Relaxed structures: Cd2SnO4

In Cd2SnO4, one Sn atom in 4 was replaced by Be or Ca. All runs used one cell of 28 atoms, in which the atoms and the lattice relaxed.

Be substituting for Sn in Cd2SnO4 (Pbam), 1 in 4, spin-polarized, relaxed in PBEsol (doubtful):
28
Lattice="0 0 6.3571 5.6116 0.1069 3.1785 0.1929 9.6417 0" pbc="T T T"
O 2.134 2.949 1.584
O 0.831 8.202 1.584
Cd 0.445 2.99 3.135
O 1.579 5.272 3.144
Cd 2.563 8.087 3.135
Cd 3.281 1.749 3.239
O 4.235 4.485 3.194
Cd 5.371 6.69 3.221
O 4.523 9.295 3.262
O 1.494 0.458 3.497
O 5.062 1.627 4.763
O 2.134 3.021 4.763
Sn 2.876 4.926 4.763
O 3.684 6.811 4.763
O 0.857 7.68 4.763
Be 5.317 9.554 4.763
O 1.494 0.458 6.028
Cd 3.281 1.749 6.286
O 4.235 4.485 6.332
Cd 5.371 6.69 6.304
O 4.523 9.295 6.264
Cd 0.445 2.99 6.391
O 1.579 5.272 6.382
Cd 2.563 8.087 6.391
O 4.853 1.968 7.941
Sn 2.92 4.856 7.941
O 3.629 6.799 7.941
Sn 5.73 9.683 7.941

Ca substituting for Sn in Cd2SnO4 (Pbam), 1 in 4, spin-polarized, relaxed in r2SCAN:
{"group": "C2/m", "cell": {"a": 11.214, "b": 6.488, "c": 9.901, "beta": 90.38}, "sites": [["Ca", "2a", 0, 0, 0], ["Cd", "8j", 0.0306, 0.2496, 0.3241], ["Cd", "8j", 0.2186, 0.2461, 0.8278], ["O", "4i", 0.0634, 0.5, 0.8013], ["O", "4i", 0.0744, 0, 0.7838], ["O", "4i", 0.183, 0.5, 0.3066], ["O", "4i", 0.1844, 0, 0.303], ["O", "8j", 0.1258, 0.2733, 0.0341], ["O", "8j", 0.1332, 0.2522, 0.5344], ["Sn", "2b", 0, 0.5, 0], ["Sn", "4i", 0.2483, 0, 0.4996]]}

Ca substituting for Sn in Cd2SnO4 (Pbam), 1 in 4, spin-polarized, relaxed in PBEsol:
{"group": "C2/m", "cell": {"a": 11.156, "b": 6.48, "c": 9.904, "beta": 90.4}, "sites": [["Ca", "2a", 0, 0, 0], ["Cd", "8j", 0.0305, 0.2492, 0.3237], ["Cd", "8j", 0.2188, 0.2455, 0.8281], ["O", "4i", 0.0637, 0.5, 0.8002], ["O", "4i", 0.0742, 0, 0.7837], ["O", "4i", 0.182, 0.5, 0.3059], ["O", "4i", 0.1845, 0, 0.3019], ["O", "8j", 0.126, 0.2717, 0.0336], ["O", "8j", 0.1319, 0.2517, 0.5335], ["Sn", "2b", 0, 0.5, 0], ["Sn", "4i", 0.2486, 0, 0.4995]]}

Ca substituting for Sn in Cd2SnO4 (Pbam), 1 in 4, spin-polarized, relaxed in r2SCAN+D3(BJ):
{"group": "C2/m", "cell": {"a": 11.186, "b": 6.467, "c": 9.843, "beta": 90.3}, "sites": [["Ca", "2a", 0, 0, 0], ["Cd", "8j", 0.0308, 0.2496, 0.3238], ["Cd", "8j", 0.2184, 0.2462, 0.8277], ["O", "4i", 0.0639, 0.5, 0.8008], ["O", "4i", 0.0746, 0, 0.7834], ["O", "4i", 0.1827, 0.5, 0.3061], ["O", "4i", 0.1841, 0, 0.3025], ["O", "8j", 0.1257, 0.273, 0.0347], ["O", "8j", 0.1331, 0.2522, 0.5348], ["Sn", "2b", 0, 0.5, 0], ["Sn", "4i", 0.2483, 0, 0.4996]]}
